Relaxed structures: V2WMoTe8

In V2WMoTe8, one Mo atom in 4 was replaced by Cr, Nb or Ta. All runs used one cell of 48 atoms, in which the atoms and the lattice relaxed.

Cr substituting for Mo in V2WMoTe8 (P3m1), 1 in 4, spin-polarized, relaxed in r2SCAN+rVV10 (doubtful):
{"group": "P3m1", "cell": {"a": 7.158, "c": 28.101}, "sites": [["Cr", "1a", 0, 0, 0.8755], ["Mo", "3d", 0.5001, 0.0002, 0.8756], ["Te", "1a", 0, 0, 0.0634], ["Te", "1a", 0, 0, 0.1871], ["Te", "1a", 0, 0, 0.5612], ["Te", "1a", 0, 0, 0.6882], ["Te", "1c", "2/3", "1/3", 0.3127], ["Te", "1c", "2/3", "1/3", 0.4365], ["Te", "1c", "2/3", "1/3", 0.8122], ["Te", "1c", "2/3", "1/3", 0.939], ["Te", "3d", 0.0001, 0.5001, 0.6883], ["Te", "3d", 0.0002, 0.5001, 0.0632], ["Te", "3d", 0.1645, 0.329, 0.9384], ["Te", "3d", 0.1645, 0.329, 0.8127], ["Te", "3d", 0.1667, 0.3333, 0.4365], ["Te", "3d", 0.1667, 0.3333, 0.3126], ["Te", "3d", 0.5, 0.0001, 0.5612], ["Te", "3d", 0.5001, 0.0002, 0.187], ["V", "1a", 0, 0, 0.3746], ["V", "1c", "2/3", "1/3", 0.125], ["V", "3d", 0, 0.5, 0.3746], ["V", "3d", 0.1667, 0.3334, 0.1252], ["W", "1c", "2/3", "1/3", 0.6248], ["W", "3d", 0.1667, 0.3334, 0.6247]]}

Cr substituting for Mo in V2WMoTe8 (P3m1), 1 in 4, spin-polarized, relaxed in rVV10:
{"group": "P3m1", "cell": {"a": 7.251, "c": 28.029}, "sites": [["Cr", "1a", 0, 0, 0.8758], ["Mo", "3d", 0.5015, 0.003, 0.8758], ["Te", "1a", 0, 0, 0.063], ["Te", "1a", 0, 0, 0.1886], ["Te", "1a", 0, 0, 0.5596], ["Te", "1a", 0, 0, 0.6893], ["Te", "1c", "2/3", "1/3", 0.3111], ["Te", "1c", "2/3", "1/3", 0.4368], ["Te", "1c", "2/3", "1/3", 0.8106], ["Te", "1c", "2/3", "1/3", 0.9412], ["Te", "3d", 0.0004, 0.5002, 0.6895], ["Te", "3d", 0.0005, 0.5002, 0.0627], ["Te", "3d", 0.163, 0.3261, 0.9391], ["Te", "3d", 0.1631, 0.3262, 0.8127], ["Te", "3d", 0.1667, 0.3333, 0.3111], ["Te", "3d", 0.1667, 0.3333, 0.4368], ["Te", "3d", 0.5001, 0.0002, 0.5596], ["Te", "3d", 0.5001, 0.0002, 0.1885], ["V", "1a", 0, 0, 0.3739], ["V", "1c", "2/3", "1/3", 0.1256], ["V", "3d", 0, 0.5, 0.3739], ["V", "3d", 0.1667, 0.3334, 0.1258], ["W", "1c", "2/3", "1/3", 0.6246], ["W", "3d", 0.1667, 0.3334, 0.6245]]}

Nb substituting for Mo in V2WMoTe8 (P3m1), 1 in 4, spin-polarized, relaxed in r2SCAN+rVV10:
{"group": "P3m1", "cell": {"a": 7.171, "c": 27.975}, "sites": [["Mo", "3d", 0.0029, 0.5015, 0.8754], ["Nb", "1a", 0, 0, 0.8754], ["Te", "1a", 0, 0, 0.0625], ["Te", "1a", 0, 0, 0.1867], ["Te", "1a", 0, 0, 0.5617], ["Te", "1a", 0, 0, 0.6891], ["Te", "1c", "2/3", "1/3", 0.3125], ["Te", "1c", "2/3", "1/3", 0.4368], ["Te", "1c", "2/3", "1/3", 0.8126], ["Te", "1c", "2/3", "1/3", 0.9382], ["Te", "3d", 0, 0.5, 0.1867], ["Te", "3d", 0.0001, 0.5, 0.5616], ["Te", "3d", 0.1667, 0.3333, 0.4368], ["Te", "3d", 0.1667, 0.3333, 0.3125], ["Te", "3d", 0.1688, 0.3376, 0.94], ["Te", "3d", 0.1688, 0.3376, 0.8108], ["Te", "3d", 0.5001, 0.0001, 0.689], ["Te", "3d", 0.5001, 0.0002, 0.0625], ["V", "1a", 0, 0, 0.3747], ["V", "1c", "2/3", "1/3", 0.1246], ["V", "3d", 0, 0.5, 0.3747], ["V", "3d", 0.1667, 0.3333, 0.1245], ["W", "1c", "2/3", "1/3", 0.6253], ["W", "3d", 0.1667, 0.3334, 0.6254]]}

Nb substituting for Mo in V2WMoTe8 (P3m1), 1 in 4, spin-polarized, relaxed in rVV10:
{"group": "P3m1", "cell": {"a": 7.28, "c": 27.897}, "sites": [["Mo", "3d", 0.0033, 0.5017, 0.876], ["Nb", "1a", 0, 0, 0.876], ["Te", "1a", 0, 0, 0.0625], ["Te", "1a", 0, 0, 0.1884], ["Te", "1a", 0, 0, 0.5597], ["Te", "1a", 0, 0, 0.6897], ["Te", "1c", "2/3", "1/3", 0.3108], ["Te", "1c", "2/3", "1/3", 0.4368], ["Te", "1c", "2/3", "1/3", 0.812], ["Te", "1c", "2/3", "1/3", 0.94], ["Te", "3d", 0, 0.5, 0.1885], ["Te", "3d", 0.0001, 0.5001, 0.5596], ["Te", "3d", 0.1667, 0.3333, 0.4368], ["Te", "3d", 0.1667, 0.3333, 0.3108], ["Te", "3d", 0.1686, 0.3372, 0.8102], ["Te", "3d", 0.1686, 0.3372, 0.9418], ["Te", "3d", 0.5001, 0.0002, 0.6897], ["Te", "3d", 0.5001, 0.0003, 0.0625], ["V", "1a", 0, 0, 0.3738], ["V", "1c", "2/3", "1/3", 0.1255], ["V", "3d", 0, 0.5, 0.3738], ["V", "3d", 0.1667, 0.3334, 0.1255], ["W", "1c", "2/3", "1/3", 0.6246], ["W", "3d", 0.1667, 0.3335, 0.6247]]}

Ta substituting for Mo in V2WMoTe8 (P3m1), 1 in 4, spin-polarized, relaxed in r2SCAN+rVV10:
{"group": "P3m1", "cell": {"a": 7.17, "c": 27.991}, "sites": [["Mo", "3d", 0.0001, 0.5, 0.8753], ["Ta", "1a", 0, 0, 0.8754], ["Te", "1a", 0, 0, 0.0626], ["Te", "1a", 0, 0, 0.1868], ["Te", "1a", 0, 0, 0.5616], ["Te", "1a", 0, 0, 0.6889], ["Te", "1c", "2/3", "1/3", 0.3126], ["Te", "1c", "2/3", "1/3", 0.4368], ["Te", "1c", "2/3", "1/3", 0.812], ["Te", "1c", "2/3", "1/3", 0.9387], ["Te", "3d", 0.0001, 0.5, 0.5616], ["Te", "3d", 0.0001, 0.5, 0.1868], ["Te", "3d", 0.1667, 0.3333, 0.4368], ["Te", "3d", "1/6", 0.3333, 0.3126], ["Te", "3d", 0.1685, 0.3371, 0.8111], ["Te", "3d", 0.1686, 0.3372, 0.9397], ["Te", "3d", 0.5, 0.0001, 0.6889], ["Te", "3d", 0.5001, 0.0002, 0.0627], ["V", "1a", 0, 0, 0.3747], ["V", "1c", "2/3", "1/3", 0.1248], ["V", "3d", 0, 0.5, 0.3747], ["V", "3d", 0.1667, 0.3333, 0.1247], ["W", "1c", "2/3", "1/3", 0.6252], ["W", "3d", 0.1667, 0.3334, 0.6252]]}

Ta substituting for Mo in V2WMoTe8 (P3m1), 1 in 4, spin-polarized, relaxed in rVV10:
{"group": "P3m1", "cell": {"a": 7.275, "c": 27.981}, "sites": [["Mo", "3d", 0.0009, 0.5005, 0.8759], ["Ta", "1a", 0, 0, 0.8759], ["Te", "1a", 0, 0, 0.0628], ["Te", "1a", 0, 0, 0.1885], ["Te", "1a", 0, 0, 0.5599], ["Te", "1a", 0, 0, 0.6896], ["Te", "1c", "2/3", "1/3", 0.311], ["Te", "1c", "2/3", "1/3", 0.4366], ["Te", "1c", "2/3", "1/3", 0.8115], ["Te", "1c", "2/3", "1/3", 0.9402], ["Te", "3d", 0, 0.5, 0.1885], ["Te", "3d", 0.0001, 0.5001, 0.5598], ["Te", "3d", 0.1667, 0.3333, 0.4367], ["Te", "3d", 0.1667, 0.3333, 0.3109], ["Te", "3d", 0.1684, 0.3368, 0.9413], ["Te", "3d", 0.1685, 0.337, 0.8104], ["Te", "3d", 0.5001, 0.0002, 0.0629], ["Te", "3d", 0.5001, 0.0002, 0.6895], ["V", "1a", 0, 0, 0.3737], ["V", "1c", "2/3", "1/3", 0.1257], ["V", "3d", 0, 0.5, 0.3737], ["V", "3d", 0.1667, 0.3333, 0.1257], ["W", "1c", "2/3", "1/3", 0.6246], ["W", "3d", 0.1667, 0.3334, 0.6247]]}
